Monoclinic CsK2Tl2H5 from first principles

This crystal was modelled from CsK4H5 (C2/m) by replacing 50% of the K by Na in an ordered pattern, then replacing Na by Tl.

Method
PBEsol: plane-wave DFT (our DFT code), gave the structure
HSE06: hybrid DFT (our DFT code), relaxed for itself
HSE12s+SOC: hybrid DFT (our DFT code), at the PBEsol geometry

Computing times, on virtual CPUs of a shared AMD EPYC server
Method | k-points | One run
PBEsol (our DFT code) | 9×9×9 | 90 s on 1 CPU
r2SCAN (our DFT code) | 9×9×9 | 1.8 min on 1 CPU
mTASK (VASP) | 9×9×9 | not given
HSE12s+SOC (our DFT code) | 5×5×5 | 2.9 min on 8 CPUs
HSE06 (our DFT code) | 9×9×9 | 50 s on 16 CPUs
One run is the wall time to compute the 10-atom cell from scratch, at fixed geometry with those k-points, plus any analysis of its bands, orbitals and charges, which differs between methods.

A machine-learned potential finds that this structure, once disturbed, distorts and gains at least 91 meV per atom. HSE12s is a refit of the screened hybrid HSE06, with more exact exchange of half the range.

Structure
Monoclinic, C2/m (No. 12), with a = 12.464 Å, b = 4.023 Å, c = 9.796 Å, β = 119.2°
H 2c (0, 0, 1/2), 4i (0.2047, 0, 0.320), 4i (0.3880, 0, 0.144)
Tl 4i (0.1880, 0, 0.770)
K 4i (0.3962, 0, 0.594)
Cs 2a (0, 0, 0)

Cs has 6 H at 2.92 to 3.15 Å; K has 6 H at 2.58 to 2.78 Å; Tl has 5 H at 2.53 to 2.78 Å.

Properties
Property | Method and value
Band gap (eV) | PBEsol gives 0.00, HSE06 gives 0.92, HSE12s+SOC gives 0.34
Formation energy (eV/atom) | PBEsol gives 0.052, HSE06 gives 0.073
Volume per atom (Å³) | PBEsol gives 21.44, HSE06 gives 23.97
Harmonic-mean electron mass (m_e) | HSE06 gives 0.434
Harmonic-mean hole mass (m_e) | HSE06 gives 0.71
Highest TO phonon at Γ (cm⁻¹) | PBEsol gives 774

It has no band gap in PBEsol. mTASK in the program VASP disagrees on the band gap, giving 2.06 eV. Local-orbital LDA in the program CP2K has no result, as it relaxes the crystal to another structure.

Stability
At 0 K, PBEsol finds it unstable, with imaginary vibration at the zone centre (down to 267i cm⁻¹). In PBEsol it is unstable against its elements.